Relaxed structures: K2NaTa3O9

In K2NaTa3O9, every K atom was replaced by Li, Rb or Cs. Each began in the structure of K2NaTa3O9, and the atoms and the lattice relaxed within its symmetry.

K2NaTa3O9 (P-3m1), relaxed in LDA (VASP):
{"group": "P-3m1", "cell": {"a": 5.587, "c": 6.839}, "sites": [["K", "2d", "1/3", "2/3", 0.1669], ["Na", "1b", 0, 0, 0.5], ["O", "3f", 0, 0.5, 0.5], ["O", "6i", 0.166, 0.3321, 0.8318], ["Ta", "1a", 0, 0, 0], ["Ta", "2d", "1/3", "2/3", 0.6659]]}

K2NaTa3O9 (P-3m1), relaxed in HISS+SOC (our DFT code):
{"group": "P-3m1", "cell": {"a": 5.592, "c": 6.846}, "sites": [["K", "2d", "1/3", "2/3", 0.1668], ["Na", "1b", 0, 0, 0.5], ["O", "3f", 0, 0.5, 0.5], ["O", "6i", 0.1659, 0.3318, 0.8315], ["Ta", "1a", 0, 0, 0], ["Ta", "2d", "1/3", "2/3", 0.6658]]}

Li2NaTa3O9 (P-3m1), unstable to distortion according to a learned potential, relaxed in LDA (VASP):
{"group": "P-3m1", "cell": {"a": 5.509, "c": 6.9}, "sites": [["Li", "2d", "1/3", "2/3", 0.2904], ["Na", "1b", 0, 0, 0.5], ["O", "3f", 0, 0.5, 0.5], ["O", "6i", 0.1638, 0.3276, 0.8295], ["Ta", "1a", 0, 0, 0], ["Ta", "2d", "1/3", "2/3", 0.6811]]}

Li2NaTa3O9 (P-3m1), unstable to distortion according to a learned potential, relaxed in HISS+SOC (our DFT code):
{"group": "P-3m1", "cell": {"a": 5.509, "c": 6.888}, "sites": [["Li", "2d", "1/3", "2/3", 0.2884], ["Na", "1b", 0, 0, 0.5], ["O", "3f", 0, 0.5, 0.5], ["O", "6i", 0.1641, 0.3282, 0.8299], ["Ta", "1a", 0, 0, 0], ["Ta", "2d", "1/3", "2/3", 0.6819]]}

Rb2NaTa3O9 (P-3m1), relaxed in LDA (VASP):
{"group": "P-3m1", "cell": {"a": 5.626, "c": 6.878}, "sites": [["Na", "1b", 0, 0, 0.5], ["O", "3f", 0, 0.5, 0.5], ["O", "6i", 0.1653, 0.3306, 0.83], ["Rb", "2d", "1/3", "2/3", 0.1659], ["Ta", "1a", 0, 0, 0], ["Ta", "2d", "1/3", "2/3", 0.6651]]}

Rb2NaTa3O9 (P-3m1), relaxed in HISS+SOC (our DFT code):
{"group": "P-3m1", "cell": {"a": 5.632, "c": 6.887}, "sites": [["Na", "1b", 0, 0, 0.5], ["O", "3f", 0, 0.5, 0.5], ["O", "6i", 0.1652, 0.3303, 0.8297], ["Rb", "2d", "1/3", "2/3", 0.1658], ["Ta", "1a", 0, 0, 0], ["Ta", "2d", "1/3", "2/3", 0.6649]]}

Cs2NaTa3O9 (P-3m1), unstable to distortion according to a learned potential, relaxed in LDA (VASP):
{"group": "P-3m1", "cell": {"a": 5.701, "c": 6.945}, "sites": [["Cs", "2d", "1/3", "2/3", 0.1635], ["Na", "1b", 0, 0, 0.5], ["O", "3f", 0, 0.5, 0.5], ["O", "6i", 0.1638, 0.3275, 0.8263], ["Ta", "1a", 0, 0, 0], ["Ta", "2d", "1/3", "2/3", 0.6632]]}

Cs2NaTa3O9 (P-3m1), unstable to distortion according to a learned potential, relaxed in HISS+SOC (our DFT code):
{"group": "P-3m1", "cell": {"a": 5.71, "c": 6.958}, "sites": [["Cs", "2d", "1/3", "2/3", 0.1633], ["Na", "1b", 0, 0, 0.5], ["O", "3f", 0, 0.5, 0.5], ["O", "6i", 0.1636, 0.3272, 0.826], ["Ta", "1a", 0, 0, 0], ["Ta", "2d", "1/3", "2/3", 0.6629]]}

Rb2NaTa3O9 (P-3m1), held on the lattice of K2NaTa3O9, relaxed in HSE06 (our DFT code):
{"group": "P-3m1", "cell": {"a": 5.617, "c": 6.875}, "sites": [["Na", "1b", 0, 0, 0.5], ["O", "3f", 0, 0.5, 0.5], ["O", "6i", 0.165, 0.33, 0.8294], ["Rb", "2d", "1/3", "2/3", 0.1657], ["Ta", "1a", 0, 0, 0], ["Ta", "2d", "1/3", "2/3", 0.6649]]}

Rb2NaTa3O9 (P-3m1), held on the lattice of K2NaTa3O9, relaxed in LDA (VASP):
{"group": "P-3m1", "cell": {"a": 5.587, "c": 6.839}, "sites": [["Na", "1b", 0, 0, 0.5], ["O", "3f", 0, 0.5, 0.5], ["O", "6i", 0.1652, 0.3304, 0.8298], ["Rb", "2d", "1/3", "2/3", 0.1658], ["Ta", "1a", 0, 0, 0], ["Ta", "2d", "1/3", "2/3", 0.6651]]}

Rb2NaTa3O9 (P-3m1), held on the lattice of K2NaTa3O9, relaxed in HISS+SOC (our DFT code):
{"group": "P-3m1", "cell": {"a": 5.592, "c": 6.846}, "sites": [["Na", "1b", 0, 0, 0.5], ["O", "3f", 0, 0.5, 0.5], ["O", "6i", 0.1651, 0.3301, 0.8295], ["Rb", "2d", "1/3", "2/3", 0.1657], ["Ta", "1a", 0, 0, 0], ["Ta", "2d", "1/3", "2/3", 0.6649]]}
